Relaxed structures: CoPtCu

Films of CoPtCu with (110) faces were cut to different thicknesses. Each has the bulk's composition, and bare surfaces. The in-plane lattice was held at the bulk's, and all atoms relaxed.

CoPtCu (P4mm), spin-polarized, relaxed in PBEsol:
{"group": "P4mm", "cell": {"a": 2.677, "c": 10.387}, "sites": [["Co", "1a", 0, 0, 0.9936], ["Co", "1b", 0.5, 0.5, 0.8526], ["Cu", "1b", 0.5, 0.5, 0.1506], ["Cu", "1b", 0.5, 0.5, 0.5005], ["Pt", "1a", 0, 0, 0.3242], ["Pt", "1a", 0, 0, 0.6785]]}

The (110) surface of CoPtCu (P4mm), 3.8 Å film, spin-polarized, relaxed in r2SCAN:
12
Lattice="10.45 0 0 0 3.8174 0 0 0 14.8966" pbc="T T F"
Cu 5.217 0 6.436
Pt 3.478 1.909 6.444
Cu 8.693 0 6.53
Pt 6.929 1.909 6.498
Co 1.773 0 6.647
Co 0.034 1.909 6.758
Co 0.034 0 8.138
Co 1.773 1.909 8.25
Pt 6.929 0 8.399
Cu 8.693 1.909 8.367
Pt 3.478 0 8.453
Cu 5.217 1.909 8.461

The (110) surface of CoPtCu (P4mm), 3.8 Å film, spin-polarized, relaxed in PBEsol:
12
Lattice="10.3876 0 0 0 3.7862 0 0 0 14.8966" pbc="T T F"
Cu 5.193 0 6.424
Cu 8.66 0 6.514
Pt 3.468 1.893 6.467
Pt 6.902 1.893 6.512
Co 1.731 0 6.689
Co 0.014 1.893 6.758
Co 0.014 0 8.139
Co 1.731 1.893 8.207
Pt 3.468 0 8.429
Pt 6.902 0 8.384
Cu 8.66 1.893 8.382
Cu 5.193 1.893 8.472

The (110) surface of CoPtCu (P4mm), 5.7 Å film, spin-polarized, relaxed in r2SCAN:
18
Lattice="10.45 0 0 0 3.8174 0 0 0 16.7931" pbc="T T F"
Cu 5.226 0 6.405
Cu 8.815 0 6.546
Pt 3.406 1.909 6.463
Pt 7.014 1.909 6.481
Co 1.639 0 6.653
Co 0.023 1.909 6.705
Co 0.031 0 8.397
Pt 3.478 0 8.397
Pt 6.972 0 8.397
Co 1.667 1.909 8.397
Cu 5.223 1.909 8.397
Cu 8.756 1.909 8.397
Co 1.639 0 10.14
Co 0.023 1.909 10.088
Cu 8.815 0 10.247
Pt 3.406 1.909 10.33
Pt 7.014 1.909 10.312
Cu 5.226 0 10.388

The (110) surface of CoPtCu (P4mm), 5.7 Å film, spin-polarized, relaxed in PBEsol:
18
Lattice="10.3876 0 0 0 3.7862 0 0 0 16.7931" pbc="T T F"
Cu 5.193 0 6.464
Cu 8.802 0 6.532
Pt 3.358 1.893 6.491
Pt 6.989 1.893 6.506
Co 1.52 0 6.679
Co 0.111 1.893 6.668
Co 0.027 0 8.397
Pt 3.395 0 8.397
Pt 6.984 0 8.397
Co 1.605 1.893 8.397
Cu 5.182 1.893 8.397
Cu 8.77 1.893 8.397
Co 1.52 0 10.114
Co 0.111 1.893 10.125
Cu 5.193 0 10.329
Cu 8.802 0 10.261
Pt 3.358 1.893 10.302
Pt 6.989 1.893 10.287

The (110) surface of CoPtCu (P4mm), 7.6 Å film, spin-polarized, relaxed in r2SCAN:
24
Lattice="10.45 0 0 0 3.8174 0 0 0 18.6897" pbc="T T F"
Cu 5.224 0 6.407
Pt 7.08 1.909 6.448
Pt 3.341 1.909 6.466
Cu 8.867 0 6.569
Co 1.59 0 6.712
Co 0.018 1.909 6.732
Cu 5.237 1.909 8.291
Pt 3.473 0 8.385
Pt 6.98 0 8.364
Co 1.633 1.909 8.432
Cu 8.769 1.909 8.426
Co 0.038 0 8.482
Co 0.038 1.909 10.208
Co 1.633 0 10.258
Cu 8.769 0 10.263
Pt 3.473 1.909 10.305
Pt 6.98 1.909 10.326
Cu 5.237 0 10.399
Co 0.018 0 11.958
Co 1.59 1.909 11.978
Cu 8.867 1.909 12.121
Pt 3.341 0 12.223
Pt 7.08 0 12.241
Cu 5.224 1.909 12.283

The (110) surface of CoPtCu (P4mm), 7.6 Å film, spin-polarized, relaxed in PBEsol:
24
Lattice="10.3876 0 0 0 3.7862 0 0 0 18.6897" pbc="T T F"
Cu 5.183 0 6.443
Pt 3.288 1.893 6.49
Pt 7.026 1.893 6.463
Cu 8.846 0 6.572
Co 0.116 1.893 6.727
Co 1.506 0 6.764
Cu 5.201 1.893 8.311
Pt 3.432 0 8.385
Pt 6.966 0 8.371
Co 1.601 1.893 8.449
Cu 8.745 1.893 8.391
Co 0.027 0 8.499
Co 1.601 0 10.241
Co 0.027 1.893 10.191
Cu 8.745 0 10.299
Pt 3.432 1.893 10.304
Pt 6.966 1.893 10.319
Cu 5.201 0 10.378
Co 1.506 1.893 11.926
Co 0.116 0 11.963
Cu 8.846 1.893 12.117
Pt 3.288 0 12.2
Pt 7.026 0 12.227
Cu 5.183 1.893 12.247
